Relaxed structures: SnSe2

In SnSe2, a fraction x of the Sn atoms was replaced by Hf. Every composition used one cell of 12 atoms with 4 of these sites, and the atoms and the lattice relaxed.

HfSn3Se8 (P-3m1), relaxed in rVV10 (our DFT code):
{"group": "P-3m1", "cell": {"a": 7.822, "c": 6.087}, "sites": [["Hf", "1a", 0, 0, 0], ["Se", "2d", "1/3", "2/3", 0.2628], ["Se", "6i", 0.1627, 0.3255, 0.7354], ["Sn", "3e", 0, 0.5, 0]]}

HfSn3Se8 (P-3m1), relaxed in LDA (VASP):
{"group": "P-3m1", "cell": {"a": 7.572, "c": 5.908}, "sites": [["Hf", "1a", 0, 0, 0], ["Se", "2d", "1/3", "2/3", 0.2652], ["Se", "6i", 0.1629, 0.3258, 0.7313], ["Sn", "3e", 0, 0.5, 0]]}

HfSnSe4 (P2/m), relaxed in r2SCAN+D3(BJ) (our DFT code):
{"group": "P2/m", "cell": {"a": 6.207, "b": 3.779, "c": 6.648, "beta": 91.53}, "sites": [["Hf", "1a", 0, 0, 0], ["Se", "2m", 0.2511, 0, 0.6727], ["Se", "2n", 0.2527, 0.5, 0.1638], ["Sn", "1f", 0, 0.5, 0.5]]}

HfSnSe4 (P2/m), relaxed in rVV10 (our DFT code):
{"group": "P2/m", "cell": {"a": 6.102, "b": 3.84, "c": 6.845, "beta": 91.68}, "sites": [["Hf", "1a", 0, 0, 0], ["Se", "2m", 0.2606, 0, 0.6806], ["Se", "2n", 0.2604, 0.5, 0.1614], ["Sn", "1f", 0, 0.5, 0.5]]}

HfSnSe4 (P2/m), relaxed in LDA (VASP):
{"group": "P2/m", "cell": {"a": 5.913, "b": 3.709, "c": 6.644, "beta": 92.07}, "sites": [["Hf", "1a", 0, 0, 0], ["Se", "2m", 0.2643, 0, 0.6828], ["Se", "2n", 0.2653, 0.5, 0.1644], ["Sn", "1f", 0, 0.5, 0.5]]}

Hf3SnSe8 (P-3m1), relaxed in r2SCAN+D3(BJ) (our DFT code):
{"group": "P-3m1", "cell": {"a": 7.569, "c": 6.208}, "sites": [["Hf", "3e", 0, 0.5, 0], ["Se", "2d", "1/3", "2/3", 0.7504], ["Se", "6i", 0.1692, 0.3384, 0.2517], ["Sn", "1a", 0, 0, 0]]}

Hf3SnSe8 (P-3m1), relaxed in rVV10 (our DFT code):
{"group": "P-3m1", "cell": {"a": 7.698, "c": 6.159}, "sites": [["Hf", "3e", 0, 0.5, 0], ["Se", "2d", "1/3", "2/3", 0.2558], ["Se", "6i", 0.1714, 0.3428, 0.7417], ["Sn", "1a", 0, 0, 0]]}

Hf3SnSe8 (P-3m1), relaxed in LDA (VASP):
{"group": "P-3m1", "cell": {"a": 7.447, "c": 5.971}, "sites": [["Hf", "3e", 0, 0.5, 0], ["Se", "2d", "1/3", "2/3", 0.7389], ["Se", "6i", 0.1712, 0.3424, 0.263], ["Sn", "1a", 0, 0, 0]]}

HfSe2 (P-3m1), relaxed in LDA (VASP):
{"group": "P-3m1", "cell": {"a": 3.668, "c": 5.995}, "sites": [["Hf", "1a", 0, 0, 0], ["Se", "2d", "1/3", "2/3", 0.262]]}
